Relaxed structures: Ta3VSe8

In a sheet of Ta3VSe8, every V atom was replaced by Ti, Cr, Nb or Mo. Each began in the structure of Ta3VSe8, and the atoms and the in-plane lattice relaxed within its symmetry.

A sheet of Ta3VSe8, spin-polarized, relaxed in LDA:
12
Lattice="3.3716 0 0 0 11.639 0 0 0 16.4224" pbc="T T F"
Se 0 3.986 6.519
Se 1.686 1.035 6.609
Se 1.686 6.65 6.569
Se 0 9.635 6.622
Ta 0 0 8.211
Ta 1.686 3.154 8.215
V 0 5.82 8.211
Ta 1.686 8.485 8.208
Se 0 2.004 9.801
Se 1.686 10.604 9.814
Se 1.686 4.989 9.853
Se 0 7.653 9.903

A sheet of Ta3TiSe8, relaxed in LDA:
12
Lattice="3.4155 0 0 0 11.8122 0 0 0 16.4443" pbc="T T F"
Se 1.708 0.933 6.532
Se 0 9.851 6.536
Se 0 3.927 6.657
Se 1.708 6.898 6.686
Ta 0 0 8.222
Ta 1.708 2.799 8.217
Ti 0 5.906 8.222
Ta 1.708 9.013 8.228
Se 1.708 4.914 9.758
Se 0 7.885 9.787
Se 0 1.961 9.908
Se 1.708 10.88 9.912

A sheet of Ta3CrSe8, spin-polarized, relaxed in LDA:
12
Lattice="3.3927 0 0 0 11.5999 0 0 0 16.42" pbc="T T F"
Se 0 3.985 6.533
Se 1.696 1.032 6.612
Se 1.696 6.591 6.604
Se 0 9.595 6.626
Ta 0 0 8.21
Ta 1.696 3.161 8.22
Cr 0 5.8 8.21
Ta 1.696 8.439 8.2
Se 0 2.005 9.794
Se 1.696 5.009 9.816
Se 1.696 10.568 9.808
Se 0 7.615 9.887

A sheet of Ta3NbSe8, relaxed in LDA:
12
Lattice="3.4009 0 0 0 11.7425 0 0 0 16.4693" pbc="T T F"
Se 0 3.94 6.501
Se 1.7 6.793 6.498
Se 1.7 1.032 6.643
Se 0 9.732 6.66
Ta 0 0 8.235
Ta 1.7 3.17 8.234
Nb 0 5.871 8.235
Ta 1.7 8.573 8.236
Se 0 2.011 9.81
Se 1.7 10.711 9.827
Se 1.7 4.95 9.971
Se 0 7.802 9.969

A sheet of Ta3MoSe8, unstable to distortion according to a learned potential, relaxed in LDA:
12
Lattice="3.3619 0 0 0 11.5816 0 0 0 16.4593" pbc="T T F"
Se 0 3.936 6.427
Se 1.681 6.655 6.507
Se 1.681 1.026 6.619
Se 0 9.547 6.693
Ta 0 0 8.23
Ta 1.681 3.223 8.175
Mo 0 5.791 8.23
Ta 1.681 8.359 8.284
Se 0 2.035 9.767
Se 1.681 10.556 9.84
Se 1.681 4.927 9.952
Se 0 7.645 10.032
